Orthorhombic Hg4TeSeS2 from first principles

This crystal was built from In4TeSeS2 (Fmm2; itself made from InTe by substitution) by replacing In by Hg.

VASP relaxed the cell in PBEsol, with PBE PAW potentials (S, Se, Te, Hg), a 450 eV cutoff, Gaussian smearing of 0.1 eV.

Computing times, on virtual CPUs of a shared server
Method | k-points | One run
PBEsol (VASP) | 7×7×7 | 3.3 min on 2 CPUs
One run is the wall time to compute the 8-atom cell from scratch, at fixed geometry with those k-points, plus any analysis of its bands, orbitals and charges, which differs between methods.

The cell's proportions changed by 46% as it relaxed. A machine-learned potential finds that this structure, once disturbed, distorts and gains at least 197 meV per atom. The density of states is a broadened average over interpolated bands, and can be 20% or more from the value at the Fermi level itself. The formation energy's elemental references include the S8 molecule.

The crystal is orthorhombic (Fmm2). Its primitive cell in JSON:
{"lattice_angstrom": [[0.0, 4.3708, 6.3149], [3.5494, 0.0, 6.3149], [3.5494, 4.3708, 0.0]], "species": ["S", "S", "Se", "Hg", "Hg", "Hg", "Hg", "Te"], "fractional": [[0.2293, 0.8331, 0.1669], [0.8331, 0.2293, 0.7707], [0.3297, 0.3297, 0.6703], [0.7341, 0.7341, 0.7659], [0.2341, 0.2341, 0.2659], [0.7349, 0.214, 0.2651], [0.214, 0.7349, 0.786], [0.6907, 0.6907, 0.3093]]}

Property | PBEsol
Formation energy (eV/atom) | 0.115
Volume per atom (Å³) | 24.49
Density of states at E_F (states/eV per atom) | 0.47

It has no band gap in PBEsol. The machine-learned potential SevenNet-0 has no result, as its cell changes shape by over a third as it relaxes.

In PBEsol it is unstable against its elements.